HfZr2Rh6Ga3 (Immm)

HfZr2Rh6Ga3 was derived from HfRh2Ga (I4/mmm) by replacing 66.7% of the Hf by Zr in an ordered pattern.

Structure relaxed by r2SCAN in a DFT program. Relaxed separately: PBEsol and the machine-learned potential PET-MAD-S 1.6.

Computing times, on virtual CPUs of a shared AMD EPYC server
Method | k-points | One run
r2SCAN | 8×8×8 | 98 s on 2 CPUs
PBEsol | 8×8×8 | 2 min on 1 CPU
PET-MAD-S 1.6 | n/a | under 1 s on 1 CPU
One run is the wall time to compute the 12-atom cell from scratch, at fixed geometry with those k-points, plus any analysis of its bands, orbitals and charges, which differs between methods.

The density of states is a broadened average over interpolated bands, and can be 20% or more from the value at the Fermi level itself.

The crystal is orthorhombic (Immm). Its primitive cell in fractional coordinates:
a, b, c = 4.217, 6.947, 7.516 Å; α, β, γ = 117.53°, 106.29°, 90°
Ga 0.9998 0.4998 0.9996
Ga 0.3335 0.8335 0.667
Ga 0.6667 0.1667 0.3333
Rh 0.1667 0.9131 0.3333
Rh 0.5004 0.252 0.0009
Rh 0.8329 0.5845 0.6658
Rh 0.5004 0.7488 0.0009
Rh 0.8329 0.0813 0.6658
Rh 0.1667 0.4202 0.3333
Zr 0.0007 0.0007 0.0014
Zr 0.3327 0.3327 0.6653
Hf 0.6667 0.6667 0.3333

At 0 K, r2SCAN finds no imaginary vibration at the zone centre.

Property | Method and value
Formation energy (eV/atom) | r2SCAN gives −0.959, PBEsol gives −0.904, PET-MAD-S 1.6 gives −0.930
Volume per atom (Å³) | r2SCAN gives 15.44, PBEsol gives 15.19, PET-MAD-S 1.6 gives 15.56
Bulk modulus (GPa) | PBEsol gives 204, PET-MAD-S 1.6 gives 181
Density of states within 0.4 eV of E_F (states/eV per atom) | r2SCAN gives 0.29, PBEsol gives 0.31
Shear modulus (GPa) | PBEsol gives 77, PET-MAD-S 1.6 gives 64
Debye temperature from elasticity (K) | PBEsol gives 359, PET-MAD-S 1.6 gives 330

It has no band gap in r2SCAN.